Trigonal LaTaP2Cl2 from first principles

LaTaP2Cl2 was derived from GdTaP2Cl2 (R-3m; itself made from CeO2 by substitution) by replacing Gd by La.

Structure relaxed by PBE in a DFT program. Also run on that structure: r2SCAN. Relaxed separately: the machine-learned potential PET-OMat-S.

Computing times, on virtual CPUs of a shared Intel Xeon (Granite Rapids) server
Method | k-points | One run
PBE | 9×9×9 | 61 s on 1 CPU
r2SCAN | 9×9×9 | 3.4 min on 1 CPU
PET-OMat-S | n/a | under 1 s on 1 CPU
One run is the wall time to compute the 6-atom cell from scratch, at fixed geometry with those k-points, plus any analysis of its bands, orbitals and charges, which differs between methods.

A machine-learned potential finds that this structure, once disturbed, distorts and gains at least 196 meV per atom. The formation energy's elemental references include orthorhombic P.

The crystal is trigonal (R-3m). Its primitive cell in extended XYZ format, in Å:
6
Lattice="2.3655 4.0972 0 -2.3655 4.0972 0 0 -2.7314 7.1967" pbc="T T T"
P 0 2.731 1.213
P 0 2.731 5.983
Cl 0 0 3.263
Cl 0 5.463 3.933
La 0 0 0
Ta 0 2.731 3.598

La has 2 Cl at 3.26 and 6 P at 2.99 Å; Ta has 6 Cl at 2.75 and 2 P at 2.39 Å.

Band gap (eV): PBE gives 0.00, r2SCAN gives 0.11
Formation energy (eV/atom): PBE gives −0.692, PET-OMat-S gives −0.750
Volume per atom (Å³): PBE gives 23.25, PET-OMat-S gives 23.19
Bulk modulus (GPa): PET-OMat-S gives 63

It has no band gap in PBE.

At 0 K, PET-OMat-S finds it unstable, with imaginary vibration at the zone centre (down to 131i cm⁻¹).